Computed properties of Fe2PCl (P4mm)

The starting structure is that of FeSe (P4/nmm), with Se replaced by equal parts of P and Cl in one ordered arrangement.

Method
rev-vdW-DF2: plane-wave DFT (VASP), gave the structure

Computing times, on virtual CPUs of a shared server
Method | k-points | One run
rev-vdW-DF2 (VASP) | 12×12×7 | 1.7 min on 4 CPUs
One run is the wall time to compute the 4-atom cell from scratch, at fixed geometry with those k-points, plus any analysis of its bands, orbitals and charges, which differs between methods.

The density of states is a broadened average over interpolated bands, and can be 20% or more from the value at the Fermi level itself. The formation energy's elemental references include orthorhombic P. The Fermi velocity is from interpolated bands, which at times puts it 10 to 20% too low. Bulk Fe2PCl was computed with parallel spins. At its relaxed geometry under rev-vdW-DF2, the lower of two antiparallel starts ends within 15 meV per magnetic atom, so the true order is left open.

Structure
Tetragonal, P4mm (No. 99), with a = 3.438 Å, c = 5.664 Å
P 1a (0, 0, 0.727)
Cl 1b (1/2, 1/2, 0.289)
Fe 2c (0, 1/2, 0.992)

Properties
Property | rev-vdW-DF2
Formation energy (eV/atom) | −0.139
Spin moment per atom (μB) | 1.06
Volume per atom (Å³) | 16.74
Density of states at E_F (states/eV per atom) | 0.67
Mean Fermi velocity (10⁵ m/s) | 2.3

It has no band gap in rev-vdW-DF2, and the states at the Fermi level are mainly Fe d.